Relaxed structures: Sc3CoIn3Ge2

Films of Sc3CoIn3Ge2 with (10-10) faces were cut to different thicknesses. Each has the bulk's composition, and bare surfaces. Indices refer to the conventional cell of the ordered crystal (P-62m). The in-plane lattice was held at the bulk's, and all atoms relaxed.

The (10-10) surface of Sc3CoIn3Ge2 (P-62m), 6.1 Å film, relaxed in r2SCAN:
9
Lattice="7.0379 0 0 0 4.0299 0 0 0 17.831" pbc="T T F"
Sc 1.995 0 6.687
Ge 0.095 2.015 6.766
In 4.433 2.015 7.359
Co 3.485 0 8.915
Sc 6.381 0 8.915
In 1.721 2.015 8.915
In 4.433 2.015 10.472
Sc 1.995 0 11.144
Ge 0.095 2.015 11.065

The (10-10) surface of Sc3CoIn3Ge2 (P-62m), 6.1 Å film, relaxed in PBEsol:
9
Lattice="6.9999 0 0 0 3.973 0 0 0 17.831" pbc="T T F"
Sc 2.002 0 6.693
Ge 0.091 1.986 6.768
In 4.404 1.986 7.356
Co 3.461 0 8.915
Sc 6.344 0 8.915
In 1.7 1.986 8.915
In 4.404 1.986 10.475
Sc 2.002 0 11.138
Ge 0.091 1.986 11.063

The (10-10) surface of Sc3CoIn3Ge2 (P-62m), 12.1 Å film, relaxed in r2SCAN:
18
Lattice="7.0379 0 0 0 4.0299 0 0 0 23.8931" pbc="T T F"
Sc 1.997 0 6.707
Ge 0.078 2.015 6.854
In 4.347 2.015 7.204
Sc 6.325 0 8.783
Co 3.494 0 8.904
In 1.766 2.015 8.973
In 4.436 2.015 10.278
Ge 0.025 2.015 11.016
Sc 2.164 0 11.351
Sc 5.682 0 12.542
Ge 3.544 2.015 12.877
In 0.917 2.015 13.615
In 5.285 2.015 14.92
Co 7.013 0 14.989
Sc 2.806 0 15.11
In 0.828 2.015 16.689
Ge 3.597 2.015 17.039
Sc 5.516 0 17.186

The (10-10) surface of Sc3CoIn3Ge2 (P-62m), 12.1 Å film, relaxed in PBEsol:
18
Lattice="6.9999 0 0 0 3.973 0 0 0 23.8931" pbc="T T F"
Sc 1.993 0 6.724
Ge 0.077 1.986 6.869
In 4.334 1.986 7.227
Sc 6.309 0 8.825
Co 3.467 0 8.908
In 1.748 1.986 8.982
In 4.41 1.986 10.299
Ge 0.023 1.986 11.015
Sc 2.139 0 11.356
Sc 5.639 0 12.538
Ge 3.523 1.986 12.878
In 0.91 1.986 13.594
In 5.248 1.986 14.911
Co 6.967 0 14.985
Sc 2.809 0 15.068
In 0.834 1.986 16.666
Ge 3.577 1.986 17.024
Sc 5.493 0 17.169

The (10-10) surface of Sc3CoIn3Ge2 (P-62m), 18.2 Å film, relaxed in r2SCAN:
27
Lattice="7.0379 0 0 0 4.0299 0 0 0 29.9553" pbc="T T F"
Sc 2.002 0 6.67
Ge 0.074 2.015 6.811
In 4.339 2.015 7.161
Sc 6.315 0 8.757
Co 3.484 0 8.908
In 1.758 2.015 8.926
In 4.415 2.015 10.259
Ge 0.004 2.015 10.95
Sc 2.164 0 11.295
Sc 5.648 0 12.514
Ge 3.548 2.015 12.915
In 0.881 2.015 13.49
Co 0.009 0 14.978
Sc 2.822 0 14.978
In 5.327 2.015 14.978
In 0.881 2.015 16.465
Ge 3.548 2.015 17.04
Sc 5.648 0 17.441
Sc 2.164 0 18.661
Ge 0.004 2.015 19.005
In 4.415 2.015 19.697
Co 3.484 0 21.047
In 1.758 2.015 21.029
Sc 6.315 0 21.198
In 4.339 2.015 22.794
Ge 0.074 2.015 23.144
Sc 2.002 0 23.285

The (10-10) surface of Sc3CoIn3Ge2 (P-62m), 18.2 Å film, relaxed in PBEsol:
27
Lattice="6.9999 0 0 0 3.973 0 0 0 29.9553" pbc="T T F"
Sc 2 0 6.714
Ge 0.076 1.986 6.845
In 4.331 1.986 7.219
Sc 6.297 0 8.82
Co 3.461 0 8.926
In 1.741 1.986 8.959
In 4.388 1.986 10.3
Ge 0 1.986 10.968
Sc 2.142 0 11.33
Sc 5.61 0 12.534
Ge 3.526 1.986 12.926
In 0.876 1.986 13.494
Co 0.005 0 14.978
Sc 2.811 0 14.978
In 5.29 1.986 14.978
In 0.876 1.986 16.462
Ge 3.526 1.986 17.029
Sc 5.61 0 17.421
Sc 2.142 0 18.626
Ge 0 1.986 18.987
In 4.388 1.986 19.655
Co 3.461 0 21.03
In 1.741 1.986 20.996
Sc 6.297 0 21.136
In 4.331 1.986 22.736
Ge 0.076 1.986 23.11
Sc 2 0 23.241
